Crystal record: Pd3AuBi6Sb2 (R-3)

The starting structure is a calculated one, made by putting other elements into a structure from the Materials Project or the Crystallography Open Database and relaxing it with the learned potential PET-OMat.

Our DFT code relaxed the cell in r2SCAN, with our DFT code's soft PAW datasets, plane waves to 500 eV, Gaussian smearing of 0.1 eV. A copy was also relaxed with PBEsol (our DFT code) and the machine-learned potential SevenNet-0.

Computing times, on virtual CPUs of a shared AMD EPYC server
Method | k-points | One run
r2SCAN (our DFT code) | 5×5×5 | 79 s on 1 CPU
r2SCAN (VASP) | 5×5×5 | not given
PBEsol (our DFT code) | 5×5×5 | 50 s on 1 CPU
MS-B86bl (VASP) | 5×5×5 | not given
r2SCAN+SOC (our DFT code) | 5×5×5 | 55 s on 4 CPUs
HSE06 (our DFT code) | 5×5×5 | 54 s on 8 CPUs
SevenNet-0 | n/a | under 1 s on 1 CPU
One run is the wall time to compute the 12-atom cell from scratch, at fixed geometry with those k-points, plus any analysis of its bands, orbitals and charges, which differs between methods.

The density of states is a broadened average over interpolated bands, and can be 20% or more from the value at the Fermi level itself.

Property | Method and value
Formation energy (eV/atom) | r2SCAN gives −0.168, PBEsol gives −0.195, SevenNet-0 gives −0.209
Volume per atom (Å³) | r2SCAN gives 25.77, PBEsol gives 25.07, SevenNet-0 gives 26.45
Bulk modulus (GPa) | PBEsol gives 85, SevenNet-0 gives 68
Density of states within 0.4 eV of E_F (states/eV per atom) | r2SCAN gives 0.41, PBEsol gives 0.43
Highest phonon at Γ (cm⁻¹) | PBEsol gives 173, SevenNet-0 gives 131

It has no band gap in r2SCAN. It has none in HSE06 either.

At 0 K, PBEsol finds no imaginary vibration at the zone centre.

The crystal is trigonal (R-3). Its primitive cell in POSCAR format:
Pd3AuBi6Sb2
1.0
4.7223 2.7264 4.0025
-4.7223 2.7264 4.0025
0 -5.4528 4.0025
Pd Sb Au Bi
3 2 1 6
Direct
0 0 0.5
0.5 0 0
0 0.5 0
0.123 0.123 0.123
0.877 0.877 0.877
0.5 0.5 0.5
0.6378 0.8778 0.3674
0.3622 0.1222 0.6326
0.3674 0.6378 0.8778
0.6326 0.3622 0.1222
0.8778 0.3674 0.6378
0.1222 0.6326 0.3622